La4N3F3 (P2/m)

The starting structure is that of Dy2O3 (P-3m1), with Dy replaced by La and O replaced by equal parts of N and F in one ordered arrangement.

Structure relaxed by PBE in our DFT code. Also run on that structure: the hybrid HSEsol (our DFT code). Relaxed separately: the machine-learned potential PET-MAD-S 1.6 and r2SCAN (our DFT code).

Computing times, on virtual CPUs of a shared Intel Xeon (Granite Rapids) server
Method | k-points | One run
PBE (our DFT code) | 4×7×4 | 60 s on 1 CPU
r2SCAN (our DFT code) | 4×7×4 | 54 s on 1 CPU
HSEsol (our DFT code) | 2×4×2 | 3.9 min on 1 CPU
PET-MAD-S 1.6 | n/a | under 1 s on 1 CPU
One run is the wall time to compute the 10-atom cell from scratch, at fixed geometry with those k-points, plus any analysis of its bands, orbitals and charges, which differs between methods.

A machine-learned potential finds that this structure, once disturbed, distorts and gains at least 20 meV per atom. In PBE, the valence edge lies off the points of symmetry and was only roughly located, which at times puts the hole mass 10% or more off.

The crystal is monoclinic, P2/m (No. 10), with a = 6.491 Å, b = 3.926 Å, c = 7.091 Å, β = 91.2°. Its sites are N 2m (0.354, 0, 0.339), 1a (0, 0, 0); F 2n (0.630, 1/2, 0.156), 1f (0, 1/2, 1/2); La 2m (0.288, 0, 0.654), 2n (0.216, 1/2, 0.166).

Property | PBE | HSEsol | PET-MAD-S 1.6 | r2SCAN
Band gap (eV) | 1.03 | 1.85 | n/a | 1.29
Formation energy (eV/atom) | −2.334 | n/a | −2.655 | −2.618
Volume per atom (Å³) | 18.07 | n/a | 17.67 | 17.73
Harmonic-mean electron mass (m_e) | 0.624 | n/a | n/a | 0.660
Harmonic-mean hole mass (m_e) | 1.61 | n/a | n/a | 1.56
Highest TO phonon at Γ (cm⁻¹) | 537 | n/a | 555 | 555

In PBE the gap is indirect; the valence edge is mainly N p; the conduction edge is mainly La d and La s. PBE in the program GPAW has no result, as it didn't converge within the allowed steps. PBEsol in the program GPAW has no result, as it didn't converge within the allowed steps.

At 0 K, PBE finds it unstable against strain.